Relaxed structures: SbBrCl3

One point defect at a time was put into SbBrCl3: Cl vacancy (site 4 of 6); Br vacancy (site 1 of 2); Cl-on-Br antisite (site 1 of 2). The perfect cell has 30 atoms. Its lattice was held, and the atoms relaxed.

SbBrCl3 (P1), relaxed in r2SCAN+D4:
30
Lattice="2.859 -7.1707 -5.9655 1.0905 -7.8971 6.3021 -8.2532 -7.4967 -0.6598" pbc="T T T"
Sb -5.38 -14.696 -6.549
Br 0.654 -8.294 -5.332
Cl -5.208 -13.627 -4.49
Br -1.7 -11.859 -3.936
Cl -4.723 -10.296 -2.741
Cl -3.056 -16.102 -2.497
Cl -1.621 -8.581 -2.389
Cl 2.096 -10.321 -2.189
Sb -4.098 -18.451 -1.929
Sb -2.663 -10.93 -1.822
Cl -4.205 -13.252 -1.127
Cl -0.921 -14.028 -0.985
Cl -2.77 -5.73 -1.019
Cl 0.513 -6.507 -0.877
Cl 2.614 -13.276 -0.575
Sb -2.855 -15.071 -0.139
Cl -7.069 -9.473 0.045
Sb -1.421 -7.55 -0.032
Br -5.075 -16.166 0.418
Cl -1.685 -17.019 0.489
Br -3.64 -8.645 0.526
Cl -0.25 -9.498 0.597
Cl -2.682 -14.003 1.92
Br -5.994 -12.21 1.922
Cl -1.248 -6.481 2.028
Br 0.825 -12.235 2.474
Cl -2.197 -10.672 3.669
Cl 0.904 -8.957 4.02
Sb -0.138 -11.306 4.588
Cl -5.215 -14.379 4.873

A neutral Cl vacancy (site 4 of 6) in SbBrCl3 (P1), 30-atom cell, spin-polarized, relaxed in r2SCAN+D3(BJ):
29
Lattice="2.8447 -7.1371 -5.9426 1.0733 -7.8642 6.2772 -8.2203 -7.4721 -0.6486" pbc="T T T"
Br 0.67 -8.513 -5.565
Cl -5.418 -13.771 -4.457
Br -1.763 -11.842 -3.978
Cl -4.748 -10.21 -2.77
Cl -3.137 -16.054 -2.501
Cl -1.623 -8.532 -2.455
Cl 1.992 -10.293 -2.183
Sb -4.197 -18.444 -1.864
Sb -2.659 -10.824 -1.888
Sb -0.521 -4 -1.377
Cl -4.179 -13.168 -1.129
Cl -2.697 -5.065 -1.119
Cl -0.914 -14.009 -1.032
Cl 0.657 -6.147 -0.885
Cl 2.521 -13.24 -0.559
Sb -2.865 -15.027 -0.192
Sb 0.007 -0.115 -0.01
Cl -6.955 -9.461 0.098
Sb -1.529 -7.577 0.119
Cl -1.721 -17.003 0.414
Br -5.105 -16.065 0.414
Br -3.802 -8.533 0.592
Cl -0.249 -9.448 0.708
Cl -2.656 -13.983 1.885
Br -6.035 -12.258 1.992
Cl -1.249 -6.351 2.103
Br 0.69 -12.233 2.452
Cl 1.095 -8.852 4.011
Cl -5.212 -14.18 5.075

A neutral Cl vacancy (site 4 of 6) in SbBrCl3 (P1), 30-atom cell, spin-polarized, relaxed in rVV10:
29
Lattice="2.8364 -7.0281 -6.0244 0.9803 -7.7022 6.2702 -8.1594 -7.3797 -0.6137" pbc="T T T"
Br 0.579 -8.444 -5.697
Cl -5.389 -13.645 -4.407
Br -1.759 -11.755 -4.104
Cl -4.741 -9.96 -2.911
Cl -3.035 -15.7 -2.599
Cl -1.464 -8.34 -2.56
Cl 1.914 -10.012 -2.4
Sb -4.192 -18.077 -1.99
Sb -2.625 -10.615 -1.99
Sb -0.599 -3.835 -1.43
Cl -4.231 -12.845 -1.082
Cl -2.786 -5.034 -1.096
Cl -0.889 -13.637 -0.916
Cl 0.693 -5.944 -0.76
Cl 2.372 -12.917 -0.583
Sb -2.878 -14.756 -0.158
Sb -0.009 -0.114 0.013
Cl -6.922 -9.481 0.091
Sb -1.502 -7.468 0.129
Br -5.197 -15.855 0.319
Cl -1.736 -16.819 0.379
Br -3.816 -8.561 0.517
Cl -0.208 -9.428 0.692
Cl -2.735 -13.804 2.01
Br -5.982 -12.106 1.953
Cl -1.311 -6.327 2.224
Br 0.583 -12.126 2.38
Cl 1.012 -8.648 3.929
Cl -5.223 -13.89 5.15

A neutral Cl vacancy (site 4 of 6) in SbBrCl3 (P1), 30-atom cell, spin-polarized, relaxed in r2SCAN+D4:
29
Lattice="2.859 -7.1707 -5.9655 1.0905 -7.8971 6.3021 -8.2532 -7.4967 -0.6598" pbc="T T T"
Br 0.684 -8.544 -5.587
Cl -5.439 -13.821 -4.497
Br -1.766 -11.876 -3.992
Cl -4.756 -10.26 -2.773
Cl -3.145 -16.13 -2.509
Cl -1.635 -8.575 -2.456
Cl 2.018 -10.351 -2.174
Sb -4.2 -18.525 -1.874
Sb -2.665 -10.872 -1.897
Sb -0.521 -4.021 -1.382
Cl -0.919 -14.076 -1.053
Cl -4.183 -13.234 -1.146
Cl -2.696 -5.082 -1.13
Cl 0.654 -6.171 -0.898
Cl 2.556 -13.307 -0.569
Sb -2.868 -15.09 -0.204
Sb 0.007 -0.116 -0.013
Cl -6.985 -9.482 0.091
Sb -1.534 -7.608 0.116
Cl -1.719 -17.06 0.411
Br -5.105 -16.13 0.412
Br -3.808 -8.561 0.59
Cl -0.246 -9.471 0.709
Cl -2.654 -14.037 1.87
Br -6.055 -12.296 2
Cl -1.253 -6.373 2.095
Br 0.708 -12.271 2.468
Cl 1.114 -8.896 4.036
Cl -5.226 -14.241 5.084

A neutral Br vacancy (site 1 of 2) in SbBrCl3 (P1), 30-atom cell, spin-polarized, relaxed in r2SCAN+D3(BJ):
29
Lattice="2.8447 -7.1371 -5.9426 1.0733 -7.8642 6.2772 -8.2203 -7.4721 -0.6486" pbc="T T T"
Sb -5.34 -14.606 -6.527
Br 0.683 -8.251 -5.281
Cl -5.089 -13.658 -4.418
Br -1.737 -11.879 -3.853
Cl -4.784 -10.2 -2.88
Cl -2.949 -16.085 -2.646
Cl 2.313 -10.391 -2.47
Cl -1.671 -8.484 -2.406
Sb -2.812 -10.886 -1.819
Sb -4.056 -18.084 -1.718
Cl -4.304 -13.086 -1.09
Cl -2.733 -5.63 -0.962
Cl 0.543 -6.553 -0.821
Cl -0.806 -13.649 -0.681
Cl 2.617 -13.124 -0.427
Cl -6.99 -9.458 -0.085
Sb -1.445 -7.559 -0.062
Sb -2.704 -14.868 -0.035
Br -5.125 -16.733 0.195
Cl -1.556 -16.911 0.529
Cl -0.381 -9.579 0.531
Br -3.725 -8.538 0.464
Cl -1.253 -6.559 2.04
Cl -2.979 -14.02 2.124
Br 0.807 -12.225 2.516
Cl -2.21 -10.592 3.649
Cl 0.844 -8.833 3.976
Sb -0.157 -11.225 4.592
Cl -5.194 -14.276 4.826

A neutral Br vacancy (site 1 of 2) in SbBrCl3 (P1), 30-atom cell, spin-polarized, relaxed in rVV10:
29
Lattice="2.8364 -7.0281 -6.0244 0.9803 -7.7022 6.2702 -8.1594 -7.3797 -0.6137" pbc="T T T"
Sb -5.253 -14.427 -6.561
Br 0.614 -8.174 -5.459
Cl -5.076 -13.523 -4.378
Br -1.734 -11.751 -3.983
Cl -4.802 -9.964 -2.991
Cl -2.866 -15.798 -2.711
Cl 2.172 -10.122 -2.653
Cl -1.554 -8.285 -2.442
Sb -4.096 -17.859 -1.877
Sb -2.824 -10.72 -1.889
Cl -4.413 -12.826 -1.118
Cl -2.809 -5.476 -0.899
Cl -0.831 -13.285 -0.7
Cl 0.576 -6.318 -0.648
Cl 2.484 -12.808 -0.51
Cl -6.888 -9.456 -0.059
Sb -2.722 -14.64 -0.044
Sb -1.439 -7.46 -0.002
Br -5.125 -16.518 0.15
Br -3.783 -8.506 0.418
Cl -0.355 -9.536 0.545
Cl -1.506 -16.723 0.553
Cl -3.064 -13.774 2.16
Cl -1.353 -6.509 2.177
Br 0.729 -12.147 2.436
Cl -2.31 -10.34 3.521
Cl 0.896 -8.619 3.9
Sb -0.254 -11.045 4.517
Cl -5.167 -13.926 4.946

A neutral Br vacancy (site 1 of 2) in SbBrCl3 (P1), 30-atom cell, spin-polarized, relaxed in r2SCAN+D4:
29
Lattice="2.859 -7.1707 -5.9655 1.0905 -7.8971 6.3021 -8.2532 -7.4967 -0.6598" pbc="T T T"
Sb -5.363 -14.666 -6.559
Br 0.695 -8.296 -5.301
Cl -5.109 -13.717 -4.45
Br -1.738 -11.915 -3.867
Cl -4.793 -10.251 -2.887
Cl -2.953 -16.163 -2.658
Cl 2.345 -10.447 -2.461
Cl -1.683 -8.526 -2.416
Sb -2.813 -10.924 -1.832
Sb -4.06 -18.147 -1.713
Cl -4.298 -13.148 -1.105
Cl -2.735 -5.662 -0.975
Cl 0.536 -6.588 -0.841
Cl -0.801 -13.706 -0.687
Cl 2.645 -13.199 -0.426
Cl -7.023 -9.482 -0.094
Sb -1.451 -7.587 -0.071
Sb -2.702 -14.92 -0.041
Br -5.134 -16.784 0.19
Cl -1.556 -16.964 0.524
Cl -0.382 -9.604 0.525
Br -3.73 -8.571 0.457
Cl -1.256 -6.584 2.029
Cl -2.977 -14.074 2.118
Br 0.827 -12.256 2.526
Cl -2.198 -10.643 3.672
Cl 0.852 -8.877 3.998
Sb -0.139 -11.265 4.607
Cl -5.214 -14.341 4.835

A neutral Cl-on-Br antisite (site 1 of 2) in SbBrCl3 (P1), 30-atom cell, relaxed in r2SCAN+D3(BJ):
30
Lattice="2.8447 -7.1371 -5.9426 1.0733 -7.8642 6.2772 -8.2203 -7.4721 -0.6486" pbc="T T T"
Br 0.661 -8.264 -5.312
Cl -5.163 -13.575 -4.478
Br -1.706 -11.826 -3.927
Cl -4.726 -10.243 -2.749
Cl -3.039 -16.027 -2.477
Cl -1.622 -8.543 -2.388
Cl 2.095 -10.281 -2.2
Sb -4.078 -18.386 -1.906
Sb -2.677 -10.896 -1.816
Cl -4.231 -13.182 -1.12
Cl -2.768 -5.703 -1.013
Cl -0.938 -13.931 -0.947
Cl 0.521 -6.485 -0.887
Cl 2.604 -13.223 -0.594
Sb -8.183 -7.518 -0.589
Sb -2.873 -14.99 -0.123
Cl -7.016 -9.464 0.05
Sb -1.408 -7.529 -0.035
Br -5.085 -16.104 0.416
Cl -1.688 -16.925 0.518
Br -3.631 -8.608 0.534
Cl -0.248 -9.484 0.587
Cl -2.74 -13.909 1.933
Cl -1.219 -6.455 2.02
Cl -6.017 -12.113 2.051
Br 0.79 -12.221 2.448
Cl -2.208 -10.623 3.66
Cl 0.906 -8.936 3.992
Sb -0.153 -11.288 4.569
Cl -5.181 -14.338 4.835

A neutral Cl-on-Br antisite (site 1 of 2) in SbBrCl3 (P1), 30-atom cell, relaxed in rVV10:
30
Lattice="2.8364 -7.0281 -6.0244 0.9803 -7.7022 6.2702 -8.1594 -7.3797 -0.6137" pbc="T T T"
Sb -5.273 -14.458 -6.532
Br 0.605 -8.23 -5.436
Cl -5.163 -13.45 -4.392
Br -1.701 -11.729 -4.041
Cl -4.75 -10.015 -2.888
Cl -2.94 -15.705 -2.577
Cl -1.51 -8.344 -2.454
Cl 2.001 -10.025 -2.415
Sb -4.091 -18.097 -2.052
Sb -2.689 -10.72 -1.903
Cl -4.312 -12.902 -1.086
Cl -2.839 -5.542 -0.968
Cl -0.926 -13.572 -0.861
Cl 0.548 -6.232 -0.767
Cl 2.44 -12.906 -0.617
Sb -2.88 -14.766 -0.112
Sb -1.4 -7.417 0
Cl -6.908 -9.434 0.079
Br -5.149 -15.958 0.322
Cl -1.663 -16.762 0.484
Br -3.688 -8.566 0.472
Cl -0.212 -9.434 0.583
Cl -2.82 -13.757 2.029
Cl -6.026 -12.022 1.967
Cl -1.289 -6.41 2.141
Br 0.716 -12.086 2.347
Cl -2.314 -10.351 3.522
Cl 0.927 -8.688 3.934
Sb -0.25 -11.07 4.49
Cl -5.181 -13.956 4.988

A neutral Cl-on-Br antisite (site 1 of 2) in SbBrCl3 (P1), 30-atom cell, relaxed in r2SCAN+D4:
30
Lattice="2.859 -7.1707 -5.9655 1.0905 -7.8971 6.3021 -8.2532 -7.4967 -0.6598" pbc="T T T"
Sb -5.361 -14.711 -6.567
Br 0.673 -8.3 -5.337
Cl -5.184 -13.629 -4.515
Br -1.705 -11.86 -3.94
Cl -4.731 -10.293 -2.755
Cl -3.047 -16.1 -2.487
Cl -1.63 -8.585 -2.395
Cl 2.122 -10.336 -2.197
Sb -4.079 -18.454 -1.918
Sb -2.677 -10.935 -1.828
Cl -4.23 -13.245 -1.134
Cl -0.942 -13.997 -0.962
Cl -2.767 -5.735 -1.022
Cl 0.518 -6.522 -0.898
Cl 2.636 -13.291 -0.597
Sb -2.878 -15.049 -0.13
Cl -7.05 -9.485 0.039
Sb -1.413 -7.558 -0.04
Br -5.089 -16.167 0.408
Cl -1.691 -16.981 0.514
Br -3.635 -8.641 0.528
Cl -0.25 -9.511 0.585
Cl -2.743 -13.965 1.924
Cl -1.224 -6.482 2.014
Cl -6.03 -12.144 2.062
Br 0.81 -12.257 2.463
Cl -2.196 -10.675 3.682
Cl 0.916 -8.981 4.013
Sb -0.135 -11.329 4.586
Cl -5.199 -14.401 4.841
